Computed properties of Sr6CSeCl6 (P4/mmm)

Sr6CSeCl6 was built from Ca6CTeCl6 (P4/mmm; itself made from Ca3AsCl3 by substitution) by replacing Ca by Sr, then replacing Te by Se.

Structure relaxed by r2SCAN in the program VASP. Also run on that structure: the hybrid r2SCAN0 (VASP). Relaxed separately: PBEsol (GPAW) and the machine-learned potential SevenNet-0.

Computing times, on virtual CPUs of a shared AMD EPYC server
Method | k-points | One run
r2SCAN (VASP) | 4×4×2 | not given
r2SCAN (GPAW) | 4×4×2 | 11 min on 8 CPUs
PBEsol (GPAW) | 4×4×2 | 3.7 min on 2 CPUs
r2SCAN0 (VASP) | 2×2×1 | not given
SevenNet-0 | n/a | under 1 s on 1 CPU
One run is the wall time to compute the 14-atom cell from scratch, at fixed geometry with those k-points, plus any analysis of its bands, orbitals and charges, which differs between methods.

The formation energy's elemental references include diamond-cubic C. r2SCAN0 is a global hybrid on r2SCAN. r2SCAN0 typically makes a semiconductor's gap 0.7 eV too wide.

Property | r2SCAN | r2SCAN0 | PBEsol | SevenNet-0
Band gap (eV) | 0.00 | 0.59 | 0.00 | n/a
Formation energy (eV/atom) | −2.079 | n/a | −1.836 | −1.923
Volume per atom (Å³) | 30.01 | n/a | 28.93 | 30.15
Bulk modulus (GPa) | 36 | n/a | 37 | 37
Shear modulus (GPa) | 22 | n/a | 21 | 18
Debye temperature from elasticity (K) | 275 | n/a | 270 | 251
Highest TO phonon at Γ (cm⁻¹) | n/a | n/a | n/a | 428

It has no band gap in r2SCAN. mBJ in the program VASP has no result, as it failed a test of convergence.

At 0 K, local-orbital WC in the program SIESTA finds it unstable, with imaginary vibration at the zone centre (down to 49i cm⁻¹).

data_Sr6CSeCl6
_symmetry_space_group_name_H-M 'P4/mmm'
_symmetry_Int_Tables_number 123
_cell_length_a 5.939
_cell_length_b 5.939
_cell_length_c 11.914
_cell_angle_alpha 90
_cell_angle_beta 90
_cell_angle_gamma 90
loop_
_atom_site_label
_atom_site_fract_x
_atom_site_fract_y
_atom_site_fract_z
C1 0 0 0.5
Cl1 0 0.5 0.2442
Cl2 0.5 0.5 0
Cl3 0.5 0.5 0.5
Sr1 0 0 0.2826
Sr2 0 0.5 0
Sr3 0 0.5 0.5
Se1 0 0 0